Relaxed structures: HfSnS4

One point defect at a time was put into HfSnS4: S vacancy (next to 3 Sn); Hf vacancy; Hf-on-Sn antisite. The perfect cell has 24 atoms. Its lattice was held, and the atoms relaxed.

A neutral S vacancy (next to 3 Sn) in HfSnS4 (P-3m1), 24-atom cell, relaxed in PBE+D3(BJ):
23
Lattice="7.2727 0 0 -3.6364 6.2984 0 0 0 11.5935" pbc="T T T"
Sn 0.007 6.289 0.022
Sn -1.576 3.004 0.623
S 1.851 5.224 1.439
S 3.326 2.094 1.52
S -1.973 5.512 1.52
S 5.42 1.069 4.311
S -0.039 4.211 4.311
S 3.591 4.219 4.341
S 1.763 1.076 4.35
Hf 3.592 0.02 5.754
Hf 7.229 0.017 5.788
Hf 1.776 3.17 5.788
Hf 5.411 3.169 5.769
S -0.051 2.123 7.223
S 3.603 2.108 7.211
S -1.847 5.265 7.211
S 1.767 5.273 7.221
S 1.833 1.036 10.029
S 3.981 3.994 10.113
S 5.495 1.041 10.176
S 0.023 4.159 10.176
Sn 1.99 3.217 11.338
Sn 3.658 6.107 11.338

A neutral Hf vacancy in HfSnS4 (P-3m1), 24-atom cell, spin-polarized, relaxed in PBE+D3(BJ):
{"group": "P-3m1", "cell": {"a": 7.273, "c": 11.593}, "sites": [["Hf", "3f", 0, 0.5, 0.5], ["S", "2d", "1/3", "2/3", 0.373], ["S", "2d", "1/3", "2/3", 0.8696], ["S", "6i", 0.1668, 0.3336, 0.1288], ["S", "6i", 0.1682, 0.3365, 0.6191], ["Sn", "1a", 0, 0, 0], ["Sn", "3e", 0, 0.5, 0]]}

A neutral Hf-on-Sn antisite in HfSnS4 (P-3m1), 24-atom cell, relaxed in PBE+D3(BJ):
{"group": "P-3m1", "cell": {"a": 7.273, "c": 11.593}, "sites": [["Hf", "1a", 0, 0, 0], ["Hf", "1b", 0, 0, 0.5], ["Hf", "3f", 0, 0.5, 0.5], ["S", "2d", "1/3", "2/3", 0.3761], ["S", "2d", "1/3", "2/3", 0.8727], ["S", "6i", 0.1654, 0.3307, 0.1285], ["S", "6i", 0.1665, 0.3331, 0.6246], ["Sn", "3e", 0, 0.5, 0]]}
